Relaxed structures: Ga2PAs

Biaxial strain was applied to Ga2PAs in the (0001) plane. Positive strain is tensile. Indices refer to the conventional cell of the ordered crystal (P3m1). On the cubic axes of the simpler crystal in which P and As aren't told apart, (0001) is of the type {111}. The atoms and the rest of the lattice relaxed, so that the only stress is the imposed one.

Ga2PAs (P3m1), relaxed in r2SCAN (VASP):
{"group": "P3m1", "cell": {"a": 3.93, "c": 19.248}, "sites": [["As", "1b", "1/3", "2/3", 0.3718], ["As", "1b", "1/3", "2/3", 0.8671], ["As", "1c", "2/3", "1/3", 0.0383], ["Ga", "1a", 0, 0, 0.3276], ["Ga", "1a", 0, 0, 0.8228], ["Ga", "1b", "1/3", "2/3", 0.499], ["Ga", "1b", "1/3", "2/3", 0.9942], ["Ga", "1c", "2/3", "1/3", 0.1657], ["Ga", "1c", "2/3", "1/3", 0.661], ["P", "1a", 0, 0, 0.205], ["P", "1a", 0, 0, 0.7003], ["P", "1c", "2/3", "1/3", 0.5382]]}

Ga2PAs (P3m1), +1.5% biaxial strain in the (0001) plane, relaxed in r2SCAN (VASP):
{"group": "P3m1", "cell": {"a": 3.989, "c": 19.133}, "sites": [["As", "1b", "1/3", "2/3", 0.3712], ["As", "1b", "1/3", "2/3", 0.8667], ["As", "1c", "2/3", "1/3", 0.0379], ["Ga", "1a", 0, 0, 0.328], ["Ga", "1a", 0, 0, 0.8234], ["Ga", "1b", "1/3", "2/3", 0.4993], ["Ga", "1b", "1/3", "2/3", 0.9947], ["Ga", "1c", "2/3", "1/3", 0.1661], ["Ga", "1c", "2/3", "1/3", 0.6614], ["P", "1a", 0, 0, 0.2046], ["P", "1a", 0, 0, 0.7], ["P", "1c", "2/3", "1/3", 0.5377]]}

Ga2PAs (P3m1), +1.5% biaxial strain in the (0001) plane, relaxed in PBEsol (VASP):
{"group": "P3m1", "cell": {"a": 3.982, "c": 19.089}, "sites": [["As", "1b", "1/3", "2/3", 0.3713], ["As", "1b", "1/3", "2/3", 0.8665], ["As", "1c", "2/3", "1/3", 0.0379], ["Ga", "1a", 0, 0, 0.3279], ["Ga", "1a", 0, 0, 0.8231], ["Ga", "1b", "1/3", "2/3", 0.4996], ["Ga", "1b", "1/3", "2/3", 0.9947], ["Ga", "1c", "2/3", "1/3", 0.1664], ["Ga", "1c", "2/3", "1/3", 0.6614], ["P", "1a", 0, 0, 0.2045], ["P", "1a", 0, 0, 0.6997], ["P", "1c", "2/3", "1/3", 0.5378]]}

Ga2PAs (P3m1), +3% biaxial strain in the (0001) plane, relaxed in r2SCAN (VASP):
{"group": "P3m1", "cell": {"a": 4.048, "c": 19.023}, "sites": [["As", "1b", "1/3", "2/3", 0.3707], ["As", "1b", "1/3", "2/3", 0.8664], ["As", "1c", "2/3", "1/3", 0.0373], ["Ga", "1a", 0, 0, 0.3284], ["Ga", "1a", 0, 0, 0.824], ["Ga", "1b", "1/3", "2/3", 0.4996], ["Ga", "1b", "1/3", "2/3", 0.9952], ["Ga", "1c", "2/3", "1/3", 0.1663], ["Ga", "1c", "2/3", "1/3", 0.6618], ["P", "1a", 0, 0, 0.2041], ["P", "1a", 0, 0, 0.6998], ["P", "1c", "2/3", "1/3", 0.5374]]}

Ga2PAs (P3m1), +3% biaxial strain in the (0001) plane, relaxed in PBEsol (VASP):
{"group": "P3m1", "cell": {"a": 4.04, "c": 18.97}, "sites": [["As", "1b", "1/3", "2/3", 0.3708], ["As", "1b", "1/3", "2/3", 0.8661], ["As", "1c", "2/3", "1/3", 0.0374], ["Ga", "1a", 0, 0, 0.3285], ["Ga", "1a", 0, 0, 0.8237], ["Ga", "1b", "1/3", "2/3", 0.5], ["Ga", "1b", "1/3", "2/3", 0.9952], ["Ga", "1c", "2/3", "1/3", 0.1667], ["Ga", "1c", "2/3", "1/3", 0.6618], ["P", "1a", 0, 0, 0.2041], ["P", "1a", 0, 0, 0.6994], ["P", "1c", "2/3", "1/3", 0.5373]]}

Ga2PAs (P3m1), +4.5% biaxial strain in the (0001) plane, relaxed in r2SCAN (VASP):
{"group": "P3m1", "cell": {"a": 4.107, "c": 18.921}, "sites": [["As", "1b", "1/3", "2/3", 0.3702], ["As", "1b", "1/3", "2/3", 0.866], ["As", "1c", "2/3", "1/3", 0.0368], ["Ga", "1a", 0, 0, 0.3287], ["Ga", "1a", 0, 0, 0.8245], ["Ga", "1b", "1/3", "2/3", 0.4999], ["Ga", "1b", "1/3", "2/3", 0.9956], ["Ga", "1c", "2/3", "1/3", 0.1665], ["Ga", "1c", "2/3", "1/3", 0.6621], ["P", "1a", 0, 0, 0.2038], ["P", "1a", 0, 0, 0.6996], ["P", "1c", "2/3", "1/3", 0.5371]]}

Ga2PAs (P3m1), +4.5% biaxial strain in the (0001) plane, relaxed in PBEsol (VASP):
{"group": "P3m1", "cell": {"a": 4.099, "c": 18.857}, "sites": [["As", "1b", "1/3", "2/3", 0.3703], ["As", "1b", "1/3", "2/3", 0.8657], ["As", "1c", "2/3", "1/3", 0.0369], ["Ga", "1a", 0, 0, 0.3289], ["Ga", "1a", 0, 0, 0.8242], ["Ga", "1b", "1/3", "2/3", 0.5003], ["Ga", "1b", "1/3", "2/3", 0.9957], ["Ga", "1c", "2/3", "1/3", 0.167], ["Ga", "1c", "2/3", "1/3", 0.6622], ["P", "1a", 0, 0, 0.2037], ["P", "1a", 0, 0, 0.6991], ["P", "1c", "2/3", "1/3", 0.537]]}

Ga2PAs (P3m1), +4.5% biaxial strain in the (0001) plane, other dimensions held, relaxed in r2SCAN (VASP):
{"group": "P3m1", "cell": {"a": 4.107, "c": 19.249}, "sites": [["As", "1b", "1/3", "2/3", 0.3706], ["As", "1b", "1/3", "2/3", 0.8663], ["As", "1c", "2/3", "1/3", 0.0372], ["Ga", "1a", 0, 0, 0.3283], ["Ga", "1a", 0, 0, 0.824], ["Ga", "1b", "1/3", "2/3", 0.4995], ["Ga", "1b", "1/3", "2/3", 0.9951], ["Ga", "1c", "2/3", "1/3", 0.1661], ["Ga", "1c", "2/3", "1/3", 0.6618], ["P", "1a", 0, 0, 0.2043], ["P", "1a", 0, 0, 0.7], ["P", "1c", "2/3", "1/3", 0.5376]]}

Ga2PAs (P3m1), +4.5% biaxial strain in the (0001) plane, other dimensions held, relaxed in PBEsol (VASP):
{"group": "P3m1", "cell": {"a": 4.099, "c": 19.213}, "sites": [["As", "1b", "1/3", "2/3", 0.3707], ["As", "1b", "1/3", "2/3", 0.8661], ["As", "1c", "2/3", "1/3", 0.0373], ["Ga", "1a", 0, 0, 0.3284], ["Ga", "1a", 0, 0, 0.8236], ["Ga", "1b", "1/3", "2/3", 0.4998], ["Ga", "1b", "1/3", "2/3", 0.9951], ["Ga", "1c", "2/3", "1/3", 0.1666], ["Ga", "1c", "2/3", "1/3", 0.6617], ["P", "1a", 0, 0, 0.2043], ["P", "1a", 0, 0, 0.6996], ["P", "1c", "2/3", "1/3", 0.5376]]}
